Relaxed structures: PdCu3

In PdCu3, every Cu atom was replaced by Cd or Au. Each began in the structure of PdCu3, and the atoms and the lattice relaxed within its symmetry.

PdCu3 (Pm-3m), relaxed in PBE (Quantum ESPRESSO):
{"group": "Pm-3m", "cell": {"a": 3.713}, "sites": [["Cu", "3c", 0, 0.5, 0.5], ["Pd", "1a", 0, 0, 0]]}

PdCd3 (Pm-3m), relaxed in PBE (Quantum ESPRESSO):
{"group": "Pm-3m", "cell": {"a": 4.256}, "sites": [["Cd", "3c", 0, 0.5, 0.5], ["Pd", "1a", 0, 0, 0]]}
